Relaxed structures: BaZrIr

Films of BaZrIr with (100) faces were cut to different thicknesses. Each has the bulk's composition, and bare surfaces. Indices refer to the conventional cell of the ordered crystal (P4/nmm). The in-plane lattice was held at the bulk's, and all atoms relaxed.

BaZrIr (P4/nmm), relaxed in r2SCAN:
{"group": "P4/nmm", "origin": 2, "cell": {"a": 4.691, "c": 7.71}, "sites": [["Ba", "2c", 0.25, 0.25, 0.6389], ["Ir", "2c", 0.25, 0.25, 0.17], ["Zr", "2a", 0.25, 0.75, 0]]}

BaZrIr (P4/nmm), relaxed in PBEsol:
{"group": "P4/nmm", "origin": 2, "cell": {"a": 4.662, "c": 7.42}, "sites": [["Ba", "2c", 0.25, 0.25, 0.6334], ["Ir", "2c", 0.25, 0.25, 0.1745], ["Zr", "2a", 0.25, 0.75, 0]]}

BaZrIr (P4/nmm), relaxed in r2SCAN+SOC:
{"group": "P4/nmm", "origin": 2, "cell": {"a": 4.683, "c": 7.714}, "sites": [["Ba", "2c", 0.25, 0.25, 0.6392], ["Ir", "2c", 0.25, 0.25, 0.1712], ["Zr", "2a", 0.25, 0.75, 0]]}

The (100) surface of BaZrIr (P4/nmm), 7.0 Å film, relaxed in r2SCAN:
9
Lattice="4.6902 0 0 0 7.7139 0 0 0 17.6646" pbc="T T F"
Ba 0 4.815 6.228
Zr 2.345 0.093 6.608
Ir 0 1.351 6.765
Ba 2.345 2.844 8.832
Ir 2.345 6.377 8.832
Zr 0 7.632 8.832
Ir 0 1.351 10.9
Zr 2.345 0.093 11.056
Ba 0 4.815 11.436

The (100) surface of BaZrIr (P4/nmm), 7.0 Å film, relaxed in PBEsol:
9
Lattice="4.662 0 0 0 7.4186 0 0 0 17.6646" pbc="T T F"
Ba 0 4.594 6.215
Zr 2.331 0.096 6.615
Ir 0 1.342 6.777
Ba 2.331 2.765 8.832
Ir 2.331 6.095 8.832
Zr 0 7.323 8.832
Ir 0 1.342 10.888
Zr 2.331 0.096 11.05
Ba 0 4.594 11.45

The (100) surface of BaZrIr (P4/nmm), 7.0 Å film, relaxed in r2SCAN+SOC:
9
Lattice="4.6834 0 0 0 7.7127 0 0 0 17.6646" pbc="T T F"
Ba 0 4.81 6.231
Zr 2.342 0.091 6.611
Ir 0 1.361 6.757
Ba 2.342 2.843 8.832
Ir 2.342 6.36 8.832
Zr 0 7.639 8.832
Ir 0 1.361 10.907
Zr 2.342 0.091 11.053
Ba 0 4.81 11.434

The (100) surface of BaZrIr (P4/nmm), 9.3 Å film, relaxed in r2SCAN:
12
Lattice="4.6902 0 0 0 7.7139 0 0 0 19.997" pbc="T T F"
Ba 0 5.047 6.346
Zr 2.345 0.627 6.601
Ir 0 1.865 7.063
Ir 2.345 6.612 8.489
Zr 0 0.14 8.892
Ba 2.345 3.024 8.969
Ba 0 4.69 11.028
Zr 2.345 7.574 11.105
Ir 0 1.102 11.507
Ir 2.345 5.848 12.934
Zr 0 7.087 13.396
Ba 2.345 2.667 13.651

The (100) surface of BaZrIr (P4/nmm), 9.3 Å film, relaxed in PBEsol:
12
Lattice="4.662 0 0 0 7.4186 0 0 0 19.997" pbc="T T F"
Ba 0 4.887 6.337
Zr 2.331 0.604 6.607
Ir 0 1.828 7.054
Ir 2.331 6.319 8.514
Zr 0 0.134 8.898
Ba 2.331 2.968 8.954
Ba 0 4.451 11.043
Zr 2.331 7.284 11.099
Ir 0 1.099 11.483
Ir 2.331 5.591 12.943
Zr 0 6.814 13.39
Ba 2.331 2.532 13.66

The (100) surface of BaZrIr (P4/nmm), 9.3 Å film, relaxed in r2SCAN+SOC:
12
Lattice="4.6834 0 0 0 7.7127 0 0 0 19.997" pbc="T T F"
Ba 0 5.029 6.338
Zr 2.342 0.596 6.607
Ir 0 1.849 7.052
Ir 2.342 6.584 8.498
Zr 0 0.131 8.887
Ba 2.342 3.012 8.974
Ba 0 4.701 11.023
Zr 2.342 7.582 11.11
Ir 0 1.128 11.499
Ir 2.342 5.864 12.945
Zr 0 7.117 13.39
Ba 2.342 2.684 13.659

The (100) surface of BaZrIr (P4/nmm), 11.7 Å film, relaxed in r2SCAN:
15
Lattice="4.6902 0 0 0 7.7139 0 0 0 22.3293" pbc="T T F"
Ba 0 4.805 6.32
Zr 2.345 0.32 6.579
Ir 0 1.566 6.968
Ir 2.345 6.344 8.552
Zr 0 7.59 8.829
Ba 2.345 2.817 8.961
Ir 0 1.063 11.165
Ba 0 4.811 11.165
Zr 2.345 7.468 11.165
Ba 2.345 2.817 13.368
Zr 0 7.59 13.5
Ir 2.345 6.344 13.777
Ir 0 1.566 15.361
Zr 2.345 0.32 15.75
Ba 0 4.805 16.009

The (100) surface of BaZrIr (P4/nmm), 11.7 Å film, relaxed in PBEsol:
15
Lattice="4.662 0 0 0 7.4186 0 0 0 22.3293" pbc="T T F"
Ba 0 4.628 6.317
Zr 2.331 0.294 6.598
Ir 0 1.528 6.968
Ir 2.331 6.065 8.598
Zr 0 7.295 8.847
Ba 2.331 2.74 8.958
Ir 0 1.07 11.165
Ba 0 4.568 11.165
Zr 2.331 7.184 11.165
Ba 2.331 2.74 13.371
Zr 0 7.295 13.482
Ir 2.331 6.065 13.731
Ir 0 1.528 15.362
Zr 2.331 0.294 15.731
Ba 0 4.628 16.013

The (100) surface of BaZrIr (P4/nmm), 11.7 Å film, relaxed in r2SCAN+SOC:
15
Lattice="4.6834 0 0 0 7.7127 0 0 0 22.3293" pbc="T T F"
Ba 0 4.805 6.311
Zr 2.342 0.288 6.594
Ir 0 1.55 6.95
Ir 2.342 6.328 8.592
Zr 0 7.6 8.836
Ba 2.342 2.813 8.946
Ir 0 1.113 11.165
Ba 0 4.832 11.165
Zr 2.342 7.505 11.165
Ba 2.342 2.813 13.383
Zr 0 7.6 13.494
Ir 2.342 6.328 13.738
Ir 0 1.55 15.379
Zr 2.342 0.288 15.736
Ba 0 4.805 16.019

The (100) surface of BaZrIr (P4/nmm), 14.0 Å film, relaxed in r2SCAN:
18
Lattice="4.6902 0 0 0 7.7139 0 0 0 24.6616" pbc="T T F"
Ba 0 5.152 6.339
Zr 2.345 0.72 6.591
Ir 0 1.956 7.027
Ir 2.345 6.701 8.503
Zr 0 0.225 8.846
Ba 2.345 3.161 8.987
Zr 2.345 0.034 11.119
Ba 0 4.995 11.213
Ir 0 1.356 11.312
Ir 2.345 6.358 13.349
Ba 2.345 2.719 13.449
Zr 0 7.68 13.543
Ba 0 4.553 15.675
Zr 2.345 7.489 15.815
Ir 0 1.013 16.158
Ir 2.345 5.758 17.635
Zr 0 6.994 18.07
Ba 2.345 2.561 18.323

The (100) surface of BaZrIr (P4/nmm), 14.0 Å film, relaxed in PBEsol:
18
Lattice="4.662 0 0 0 7.4186 0 0 0 24.6616" pbc="T T F"
Ba 0 4.972 6.339
Zr 2.331 0.68 6.611
Ir 0 1.906 7.029
Ir 2.331 6.404 8.551
Zr 0 0.212 8.868
Ba 2.331 3.071 8.989
Zr 2.331 0.033 11.125
Ba 0 4.76 11.197
Ir 0 1.336 11.307
Ir 2.331 6.082 13.355
Ba 2.331 2.659 13.465
Zr 0 7.385 13.536
Ba 0 4.348 15.673
Zr 2.331 7.206 15.793
Ir 0 1.015 16.11
Ir 2.331 5.512 17.633
Zr 0 6.739 18.05
Ba 2.331 2.446 18.323

The (100) surface of BaZrIr (P4/nmm), 14.0 Å film, relaxed in r2SCAN+SOC:
18
Lattice="4.6834 0 0 0 7.7127 0 0 0 24.6616" pbc="T T F"
Ba 0 5.121 6.336
Zr 2.342 0.667 6.601
Ir 0 1.918 7.013
Ir 2.342 6.656 8.525
Zr 0 0.202 8.848
Ba 2.342 3.124 8.992
Zr 2.342 0.033 11.128
Ba 0 4.992 11.198
Ir 0 1.364 11.306
Ir 2.342 6.349 13.355
Ba 2.342 2.721 13.464
Zr 0 7.68 13.534
Ba 0 4.589 15.67
Zr 2.342 7.51 15.813
Ir 0 1.057 16.137
Ir 2.342 5.795 17.649
Zr 0 7.046 18.061
Ba 2.342 2.592 18.326
